Relaxed structures: PdSe2

In PdSe2, a fraction x of the Pd atoms was replaced by Mo. Every composition used one cell of 12 atoms with 4 of these sites, and the atoms and the lattice relaxed.

MoPd3Se8 (R-3), relaxed in PBEsol (our DFT code):
{"group": "R-3", "cell": {"a": 8.691, "c": 10.522}, "sites": [["Mo", "3a", 0, 0, 0], ["Pd", "9e", 0, 0.5, 0], ["Se", "6c", 0, 0, 0.3841], ["Se", "18f", 0.0073, 0.2462, 0.8757]]}

MoPd3Se8 (R-3), relaxed in HSE06 (our DFT code):
{"group": "R-3", "cell": {"a": 8.747, "c": 10.601}, "sites": [["Mo", "3a", 0, 0, 0], ["Pd", "9e", 0, 0.5, 0], ["Se", "6c", 0, 0, 0.3895], ["Se", "18f", 0.0152, 0.7666, 0.8745]]}

MoPdSe4 (P21/c), relaxed in PBEsol (our DFT code):
{"group": "P2_1/c", "cell": {"a": 6.056, "b": 6.123, "c": 6.142, "beta": 90.09}, "sites": [["Mo", "2a", 0, 0, 0], ["Pd", "2d", 0.5, 0, 0.5], ["Se", "4e", 0.1144, 0.1294, 0.6325], ["Se", "4e", 0.3714, 0.6197, 0.6147]]}

MoPdSe4 (P21/c), relaxed in BEEF-vdW (VASP):
{"group": "P2_1/c", "cell": {"a": 6.201, "b": 6.284, "c": 6.304, "beta": 90.1}, "sites": [["Mo", "2a", 0, 0, 0], ["Pd", "2d", 0.5, 0, 0.5], ["Se", "4e", 0.1096, 0.1311, 0.6348], ["Se", "4e", 0.372, 0.6166, 0.6099]]}

MoPdSe4 (P21/c), relaxed in HISS (our DFT code):
{"group": "P2_1/c", "cell": {"a": 6.067, "b": 6.135, "c": 6.392, "beta": 93.9}, "sites": [["Mo", "2a", 0, 0, 0], ["Pd", "2d", 0.5, 0, 0.5], ["Se", "4e", 0.1094, 0.1205, 0.3844], ["Se", "4e", 0.3656, 0.6285, 0.4326]]}

Mo3PdSe8 (R-3), spin-polarized, relaxed in PBEsol (our DFT code):
{"group": "R-3", "cell": {"a": 8.692, "c": 10.572}, "sites": [["Mo", "9d", 0, 0.5, 0.5], ["Pd", "3b", 0, 0, 0.5], ["Se", "6c", 0, 0, 0.1312], ["Se", "18f", 0.0005, 0.7445, 0.6262]]}

MoSe2 (Pa-3), spin-polarized, relaxed in BEEF-vdW (VASP):
{"group": "Pa-3", "cell": {"a": 6.341}, "sites": [["Mo", "4b", 0, 0, 0.5], ["Se", "8c", 0.13, 0.13, 0.13]]}

MoSe2 (Pa-3), spin-polarized, relaxed in HISS (our DFT code):
{"group": "Pa-3", "cell": {"a": 6.293}, "sites": [["Mo", "4b", 0, 0, 0.5], ["Se", "8c", 0.128, 0.128, 0.128]]}
